Crystal record: Zr2PtS6 (P-3m1)

Zr2PtS6 was modelled from Hf2PtS6 (P-3m1; itself made from HfS2 by substitution) by replacing Hf by Zr.

Method
VASP relaxed the cell in r2SCAN+D3(BJ), with PBE PAW potentials (S, Zr_sv, Pt), a 450 eV cutoff, Gaussian smearing of 0.1 eV. A copy was also relaxed with the hybrid HSE06+D3(BJ) (VASP) and rev-vdW-DF2 (VASP).

Computing times, on virtual CPUs of a shared Intel Xeon server
Method | k-points | One run
r2SCAN+D3(BJ) (VASP) | 10×10×2 | 3.4 min on 1 CPU
rev-vdW-DF2 (VASP) | 10×10×2 | 2.5 min on 1 CPU
r2SCAN+rVV10 (VASP) | 10×10×2 | 16 min on 1 CPU
HSE06+D3(BJ) (VASP) | 5×5×1 | 3.4 min on 16 CPUs
One run is the wall time to compute the 9-atom cell from scratch, at fixed geometry with those k-points, plus any analysis of its bands, orbitals and charges, which differs between methods. Semilocal runs correct the energies, forces and stresses of HSE06+D3(BJ) (VASP) for a coarse k-mesh, and a single run's time leaves them out.

Spin-orbit coupling is left out of the properties listed below, though the crystal holds Pt. The formation energy's elemental references include the S8 molecule. HSE06+D3(BJ) (VASP): In tests on layered crystals, this functional made a layer's own lattice about 1% too small, and put the layers about 3% too close. The HSE06+D3(BJ) k-mesh is coarse, which can put its gap about 0.05 eV off.

Structure
data_Zr2PtS6
_symmetry_space_group_name_H-M 'P-3m1'
_symmetry_Int_Tables_number 164
_cell_length_a 3.621
_cell_length_b 3.621
_cell_length_c 16.832
_cell_angle_alpha 90
_cell_angle_beta 90
_cell_angle_gamma 120
loop_
_atom_site_label
_atom_site_fract_x
_atom_site_fract_y
_atom_site_fract_z
S1 0.6667 0.3333 0.2386
S2 0.3333 0.6667 0.0705
S3 0.3333 0.6667 0.4126
Zr1 0 0 0.3257
Pt1 0 0 0

Properties
Property | Method and value
Band gap (eV) | r2SCAN+D3(BJ) gives 0.81, HSE06+D3(BJ) gives 0.90, rev-vdW-DF2 gives 0.44
Formation energy (eV/atom) | r2SCAN+D3(BJ) gives −1.406, HSE06+D3(BJ) gives −1.393, rev-vdW-DF2 gives −1.297
Volume per atom (Å³) | r2SCAN+D3(BJ) gives 21.23, HSE06+D3(BJ) gives 19.90, rev-vdW-DF2 gives 21.05
Bulk modulus (GPa) | r2SCAN+D3(BJ) gives 43, rev-vdW-DF2 gives 42

In r2SCAN+D3(BJ) the gap is indirect; the valence edge is mainly S p; the conduction edge is mainly Zr d.